Tetragonal KLiO from first principles

The starting structure is a calculated one from the Open Quantum Materials Database.

Method
The geometry is from PBEsol (Quantum ESPRESSO, 45 Ry cutoff) under symmetry constraints. Single-point runs followed with the hybrid HSE06 (VASP).

Computing times, on virtual CPUs of a shared AMD EPYC server
Method | k-points | One run
PBEsol (Quantum ESPRESSO) | 8×8×5 | 2.8 min on 1 CPU
TPSS (VASP) | 8×8×5 | not given
B3PW91 (VASP) | 4×4×3 | not given
HSE06 (VASP) | 4×4×3 | not given
RPA@r2SCAN (VASP) | n/a | not given
HSE06+BSE (VASP) | 9×9×5 | not given
One run is the wall time to compute the 6-atom cell from scratch, at fixed geometry with those k-points, plus any analysis of its bands, orbitals and charges, which differs between methods. Semilocal runs correct the energies, forces and stresses of HSE06 (VASP) for a coarse k-mesh, and a single run's time leaves them out. The time of a method with +BSE in its name includes its semilocal bands and screening, but not the run whose gap it borrows. The RPA's time for a cell covers about twenty starts of its program, on the primitive cell and several k-meshes, which count as one run.

For the thermal conductivity, force constants were fitted to randomly displaced supercells, with k-meshes of their own, for the phonons' Boltzmann equation with three-phonon, four-phonon and isotope scattering. The crystal is perfect, ordered and at its 0 K volume, and conduction and scattering by electrons are left out. With PBEsol, half of about 90 measured crystals came within a fifth and nine in ten within a factor of 1.7, not counting the softest and most anharmonic, for which no value is given. Heat that tunnels between modes is added, by Wigner's formula. Where vibrations are sensitive to thermal motion, as here, PBEsol has typically come out a sixth too low. A random alloy can conduct several times less than an ordered one, and tens of times less if its masses differ widely. The HSE06 k-mesh is coarse, which can put its gap about 0.05 eV off.

Structure
The crystal is tetragonal (P4/nmm). Its primitive cell in JSON:
{"lattice_angstrom": [[3.5307, 0.0, 0.0], [0.0, 3.5307, 0.0], [0.0, 0.0, 6.1793]], "species": ["Li", "Li", "O", "O", "K", "K"], "fractional": [[0.0, 0.0, 0.0], [0.5, 0.5, 0.0], [0.5, 0.0, 0.8345], [0.0, 0.5, 0.1655], [0.5, 0.0, 0.3349], [0.0, 0.5, 0.6651]]}

Stability
At 0 K, PBEsol finds no imaginary vibration at the zone centre. The RPA's numerical error is about 5 meV per atom in a crystal with a clear gap and 15 in one without, or at times three times that, so it doesn't resolve smaller differences. In RPA@r2SCAN (VASP), at the PBEsol geometry and so with some strain energy, this crystal's formation energy from the elements is −1.592 eV/atom.

Properties
Property | PBEsol | HSE06
Band gap (eV) | 3.32 | 4.88
Formation energy (eV/atom) | −1.462 | n/a
Volume per atom (Å³) | 12.84 | n/a
Mean lattice thermal conductivity at 300 K (W/(m K)) | 3.68 | n/a

In PBEsol the gap is nearly direct; the valence edge is mainly O p. The machine-learned potential PET-OMat-S disagrees on the volume per atom, giving 14.02 Å³. TPSS in the program VASP disagrees on the volume per atom, giving 13.80 Å³. Excitons were added by the Bethe-Salpeter equation (HSE06+BSE, in VASP), on r2SCAN bands moved rigidly to the gap of HSE06. In tests, such excitons' binding energies lay 10 to 90% above those of published calculations. The ions are held still. In a polar crystal their screening weakens the real binding, at times severalfold if it is well under 1 eV. The equation's k-mesh and limited bands can put its refractive index 5% off, or 10% near the absorption edge. HSE06's gap is often 1 to 3 eV too narrow in a wide-gap crystal, and about 1 eV in a thin film, which puts the excitons too low by as much, and an index up to 15% too high. In HSE06+BSE, the lowest direct exciton's binding energy is 0.78 eV, the lowest bright exciton's energy is 4.15 eV and the mean refractive index at 589 nm is 1.84. The binding energy counts from the smallest direct gap, and that exciton is bright.